Relaxed structures: LaCo5

A uniaxial stress strained LaCo5 along [1-100]. Positive strain is tensile. The atoms and the rest of the lattice relaxed, so that the only stress is the imposed one.

LaCo5 (P6/mmm), spin-polarized, unstable to distortion according to a learned potential, relaxed in PBEsol (GPAW):
{"group": "P6/mmm", "cell": {"a": 4.945, "c": 3.937}, "sites": [["Co", "2c", "1/3", "2/3", 0], ["Co", "3g", 0, 0.5, 0.5], ["La", "1a", 0, 0, 0]]}

LaCo5 (P6/mmm), -1% uniaxial strain along [1-100], spin-polarized, relaxed in PBEsol (GPAW):
{"group": "Cmmm", "cell": {"a": 4.97, "b": 8.48, "c": 3.946}, "sites": [["Co", "2c", 0, 0.5, 0.5], ["Co", "4f", 0.25, 0.25, 0.5], ["Co", "4i", 0, 0.3356, 0], ["La", "2a", 0, 0, 0]]}

LaCo5 (P6/mmm), -0.5% uniaxial strain along [1-100], spin-polarized, relaxed in PBEsol (GPAW):
{"group": "Cmmm", "cell": {"a": 4.957, "b": 8.523, "c": 3.941}, "sites": [["Co", "2c", 0, 0.5, 0.5], ["Co", "4f", 0.25, 0.25, 0.5], ["Co", "4i", 0, 0.3343, 0], ["La", "2a", 0, 0, 0]]}

LaCo5 (P6/mmm), +0.5% uniaxial strain along [1-100], spin-polarized, relaxed in PBEsol (GPAW):
{"group": "Cmmm", "cell": {"a": 4.932, "b": 8.608, "c": 3.932}, "sites": [["Co", "2c", 0, 0.5, 0.5], ["Co", "4f", 0.25, 0.25, 0.5], ["Co", "4i", 0, 0.3321, 0], ["La", "2a", 0, 0, 0]]}

LaCo5 (P6/mmm), +1% uniaxial strain along [1-100], spin-polarized, relaxed in PBEsol (GPAW):
{"group": "Cmmm", "cell": {"a": 4.919, "b": 8.651, "c": 3.929}, "sites": [["Co", "2c", 0, 0.5, 0.5], ["Co", "4f", 0.25, 0.25, 0.5], ["Co", "4i", 0, 0.3301, 0], ["La", "2a", 0, 0, 0]]}

LaCo5 (P6/mmm), +1% uniaxial strain along [1-100], other dimensions held, spin-polarized, relaxed in PBEsol (GPAW):
{"group": "Cmmm", "cell": {"a": 4.945, "b": 8.651, "c": 3.936}, "sites": [["Co", "2c", 0, 0.5, 0.5], ["Co", "4f", 0.25, 0.25, 0.5], ["Co", "4i", 0, 0.3306, 0], ["La", "2a", 0, 0, 0]]}
